Crystal record: AuFeZr2F11 (C2/m)

The starting structure is that of AgPdZr2F11 (C2/m), with Pd replaced by Fe, and Ag replaced by Au.

Method
VASP relaxed the atoms and the lattice in PBE+U, with PBE PAW potentials (F, Fe_pv, Zr_sv, Au), a 520 eV cutoff, Gaussian smearing of 0.05 eV, U = 5.3 eV on Fe d and 4×4×3 k-points along the computed cell's own vectors. r2SCAN was run once at that geometry, with no U, from the same starting spins. The spins are collinear and spin–orbit coupling is left out, so no moment has an orbital part. An atom's moment is the part within a sphere round it, so the atoms' moments needn't add up to the cell's. In a test, such moments on V to Ni lay typically 0.2 to 0.4 μB from measured ordered moments.

Computing times, on virtual CPUs of a shared server
Method | k-points | Work | Runs | Total CPU time
PBE+U (VASP) | 4×4×3 | 1 cell of 15 atoms, relaxed | 4 | 46 min
r2SCAN (VASP) | 4×4×3 | 1 cell of 15 atoms, fixed geometry | 1 | 2.3 h
A total includes any relaxation, mostly from another method's geometry, and further runs for band edges, spin states, other properties or references, whose cells and meshes can differ.

The PBE+U formation energy is against the pure elements, each relaxed by the same method but with no U on Fe. It includes the fitted corrections of Wang et al. (2021) that the Materials Project uses: −0.462 eV for each F and −2.256 eV for each Fe. In a test on known compounds, such values lay typically 0.05 eV per atom from measured enthalpies, and over 0.18 in one case of ten. It doesn't show whether the crystal is stable against other compounds.

Structure
The crystal is monoclinic, C2/m (No. 12), with a = 9.630 Å, b = 6.897 Å, c = 7.955 Å, β = 116.5°. These and the sites are of the conventional cell, and the computed one has 15 atoms.

Element | Site | Position | Spin moment in PBE+U (μB) | Spin moment in r2SCAN (μB)
F | 8j | 0.0278, 0.2119, 0.3239 | 0.02 | 0.02
F | 2d | 0, 1/2, 1/2 | 0.00 | 0.00
F | 4g | 0, 0.3310, 0 | 0.00 | 0.00
F | 4i | 0.2480, 0, 0.6572 | 0.01 | 0.03
F | 4i | 0.2912, 0, 0.1115 | 0.00 | 0.00
Fe | 2c | 0, 0, 1/2 | 3.80 | 3.73
Zr | 4i | 0.5172, 0, 0.2457 | 0.01 | 0.01
Au | 2a | 0, 0, 0 | 0.00 | 0.00

Results
Net spin moment of the 15-atom cell: PBE+U gives 4.00 μB, r2SCAN gives 4.00 μB
Formation energy: PBE+U gives −3.308 eV/atom
Volume: PBE+U gives 15.76 Å³ per atom

In PBE+U the state given has parallel spins, and a gap at the computed k-points. Its spins started with sizes of 5 μB on Fe. The crystal was relaxed from a start with parallel spins. No other order was tried, so the true one is left open. The relaxation kept the symmetry of the atoms and their starting spins. Any distortions of under 0.02 Å were then averaged out.